Relaxed structures: WTe2

A uniaxial stress strained WTe2 along [1-100]. Positive strain is tensile. The atoms and the rest of the lattice relaxed, so that the only stress is the imposed one.

WTe2 (P63/mmc), -0.75% uniaxial strain along [1-100], relaxed in rVV10:
{"group": "Cmcm", "cell": {"a": 3.602, "b": 6.184, "c": 14.283}, "sites": [["Te", "8f", 0, 0.3326, 0.1215], ["W", "4c", 0, 0.3333, 0.75]]}

WTe2 (P63/mmc), +0.75% uniaxial strain along [1-100], relaxed in rVV10:
{"group": "Cmcm", "cell": {"a": 3.592, "b": 6.277, "c": 14.235}, "sites": [["Te", "8f", 0, 0.3342, 0.6217], ["W", "4c", 0, 0.3332, 0.25]]}

WTe2 (P63/mmc), +1.5% uniaxial strain along [1-100], relaxed in rVV10:
{"group": "Cmcm", "cell": {"a": 3.587, "b": 6.324, "c": 14.21}, "sites": [["Te", "8f", 0, 0.335, 0.6218], ["W", "4c", 0, 0.3331, 0.25]]}

WTe2 (P63/mmc), +1.5% uniaxial strain along [1-100], other dimensions held, relaxed in rVV10:
{"group": "Cmcm", "cell": {"a": 3.597, "b": 6.324, "c": 14.259}, "sites": [["Te", "8f", 0, 0.3331, 0.6223], ["W", "4c", 0, 0.3346, 0.25]]}
